Monoclinic Ta2TiNb3Pt2 from first principles

Ta2TiNb3Pt2 was built from Nb3Pt (Pm-3n) by making a 1 + 1 superlattice of Nb and Ta (111) planes, then replacing 33.3% of the Ta by Ti in an ordered pattern.

Method
The geometry is from r2SCAN (VASP, 450 eV cutoff) under symmetry constraints. Values from PBEsol (VASP) and the machine-learned potential MACE-MPA-0 follow a separate relaxation.

Computing times, on virtual CPUs of a shared Intel Xeon server
Method | k-points | One run
r2SCAN (VASP) | 7×7×7 | 2.7 min on 6 CPUs
PBEsol (VASP) | 7×7×7 | 4.6 min on 2 CPUs
MS2 (VASP) | 7×7×7 | 4.4 min on 6 CPUs
HSE06 (VASP) | 6×6×6 | 30 min on 16 CPUs
MACE-MPA-0 | n/a | under 1 s on 1 CPU
One run is the wall time to compute the 8-atom cell from scratch, at fixed geometry with those k-points, plus any analysis of its bands, orbitals and charges, which differs between methods. HSE06 (VASP) takes its exact exchange from every second k-point along each axis.

Optical values are for the mean permittivity over polarisations, from direct transitions, broadened by 0.1 eV or more, and lack excitons, local fields and phonons. They have a k-mesh of their own (10×10×10), which can leave them a few per cent off. Free electrons have Gaussian fillings of 0.2 eV here, and an assumed damping of 0.1 eV. In tests on known metals, the reflectance of orange or red light was typically 5 points off, but up to 30 in coloured ones such as copper and gold. In tests on known crystals, the index and extinction at 193 nm were typically 0.1 off, and at times 0.6.

Structure
The crystal is monoclinic (C2). Its primitive cell in POSCAR format:
Ta2TiNb3Pt2
1.0
3.6469 2.1073 2.9831
3.612 -2.0854 -2.9557
0.0015 4.212 -2.9831
Ti Nb Ta Pt
1 3 2 2
Direct
0.5008 0.75 0.0008
0.5018 0.25 0.0018
0.9984 0.4978 0.2503
0.7503 0.0022 0.4984
0.9987 0.4986 0.75
0.25 0.0014 0.4987
0.004 0.9908 0.996
0.496 0.5092 0.504

Properties
Property | Method and value
Formation energy (eV/atom) | r2SCAN gives −0.532, PBEsol gives −0.496, MACE-MPA-0 gives −0.463
Volume per atom (Å³) | r2SCAN gives 17.02, PBEsol gives 16.65, MACE-MPA-0 gives 17.12
Reflectance at 589 nm (%) | r2SCAN gives 64.7, PBEsol gives 67.0
Refractive index at 589 nm | r2SCAN gives 3.99, PBEsol gives 3.98
Extinction coefficient at 193 nm | r2SCAN gives 2.61, PBEsol gives 2.75
Bulk modulus (GPa) | MACE-MPA-0 gives 228

It has no band gap in r2SCAN, and the states at the Fermi level are mainly Nb d and Ta d. It has none in HSE06 either.

Stability
At 0 K, MACE-MPA-0 finds no imaginary vibration in a supercell of 64 atoms. Its r2SCAN energy of mixing from Ta3Nb3Pt2 and Ti3Nb3Pt2 in the R32 structure is −11 meV/atom.